Relaxed structures: Ge3Si6C

Films of Ge3Si6C with (010) faces were cut to different thicknesses. Each has the bulk's composition, and bare surfaces. Indices refer to the conventional cell of the ordered crystal (Cm). The in-plane lattice was held at the bulk's, and all atoms relaxed.

Ge3Si6C (Cm), relaxed in PBEsol (GPAW):
{"group": "Cm", "cell": {"a": 12.472, "b": 3.752, "c": 9.226, "beta": 119.5}, "sites": [["C", "2a", 0.0022, 0, 0.7488], ["Ge", "2a", 0.0049, 0, 0.5325], ["Ge", "2a", 0.0827, 0.5, 0.8679], ["Ge", "2a", 0.327, 0.5, 0.7049], ["Si", "2a", 0.0913, 0.5, 0.1353], ["Si", "2a", 0.1927, 0, 0.2922], ["Si", "2a", 0.2065, 0, 0.5542], ["Si", "2a", 0.298, 0.5, 0.9447], ["Si", "2a", 0.3949, 0, 0.1062], ["Si", "2a", 0.3998, 0, 0.3632]]}

The (010) surface of Ge3Si6C (Cm), 3.8 Å film, relaxed in PBEsol (GPAW):
20
Lattice="11.2849 -0.0007 0 -2.5213 8.8752 0 0 0 14.8766" pbc="T T F"
Si 10.151 0.43 5.825
Si 0.541 3.951 6.089
Si 6.151 5.471 6.232
Si 1.713 7.585 6.377
Ge 7.813 7.112 6.834
Si 0.336 1.795 7.048
Ge 9.887 4.709 7.161
C -1.738 6.582 7.319
Si 1.81 5.472 7.366
Ge -0.378 7.921 7.374
Si 8.713 1.034 7.51
Ge 6.525 3.483 7.502
C 5.165 2.144 7.557
Ge 5.505 0.272 7.715
Si 4.718 6.232 7.828
Ge 3.431 2.675 8.043
Si 8.616 3.147 8.5
Si 1.769 1.034 8.645
Si 4.922 8.389 8.788
Si 3.248 4.868 9.051

The (010) surface of Ge3Si6C (Cm), 5.6 Å film, relaxed in PBEsol (GPAW):
30
Lattice="11.2849 -0.0007 0 -2.5213 8.8752 0 0 0 16.7532" pbc="T T F"
Si 6.211 5.762 6.043
Si 0.852 7.951 6.064
Si 9.976 0.337 6.166
C 5.114 2.218 6.74
Ge 6.509 3.5 6.789
Ge 5.306 0.3 6.892
Si 1.754 5.957 6.92
Ge 8.079 6.993 6.944
Si 0.408 1.598 7.125
Si 0.547 3.933 7.182
Si 9.105 0.657 8.377
Si 2.304 0.908 8.377
Ge 4.035 2.627 8.377
Si 8.194 2.834 8.377
Ge 9.79 4.51 8.377
Si 3.451 5.186 8.377
Si 5.671 6.133 8.377
C 9.404 6.431 8.377
Ge -0.098 7.35 8.377
Si 4.524 8.292 8.377
Si 0.408 1.598 9.628
Si 0.547 3.933 9.571
Si 1.754 5.957 9.833
Ge 8.079 6.993 9.809
Ge 5.306 0.3 9.862
C 5.114 2.218 10.013
Ge 6.509 3.5 9.965
Si 9.976 0.337 10.588
Si 6.211 5.762 10.71
Si 0.852 7.951 10.689

The (010) surface of Ge3Si6C (Cm), 7.5 Å film, relaxed in PBEsol (GPAW):
40
Lattice="11.2849 -0.0007 0 -2.5213 8.8752 0 0 0 18.6298" pbc="T T F"
Si 6.373 5.809 6.13
Si 0.796 2.285 6.21
Si 0.759 7.958 6.236
Si -0.544 4.423 6.553
Si 11.08 0.248 6.81
Ge 5.327 0.297 6.839
Ge 6.472 3.53 6.835
Ge 8.697 6.525 6.836
C 5.115 2.189 6.857
Si 1.269 5.836 6.983
Si 4.692 8.352 8.042
Si 9.202 0.744 8.186
Ge 3.771 2.53 8.244
Si 3.069 4.89 8.234
Si 5.134 6.05 8.168
Si 1.686 1.117 8.325
Si 8.315 2.916 8.254
Ge -0.277 7.549 8.614
C 9.298 6.479 8.75
Ge 9.947 4.579 8.882
Ge 5.566 0.142 9.747
C 4.916 2.042 9.879
Ge 6.626 3.111 10.015
Si 6.068 5.554 10.305
Si 9.972 0.452 10.395
Si 2.299 5.182 10.444
Ge 8.153 6.967 10.385
Si 1.412 7.354 10.376
Si 0.752 1.613 10.462
Si 0.31 3.915 10.588
Si 8.172 1.398 11.647
Ge 4.315 2.088 11.794
Si 4.177 4.685 11.82
Ge 9.709 4.735 11.791
C -1.788 6.627 11.773
Ge -0.431 7.967 11.795
Si 3.837 8.86 12.077
Si 7.662 3.52 12.394
Si 5.178 6.723 12.42
Si 1.991 1.371 12.499
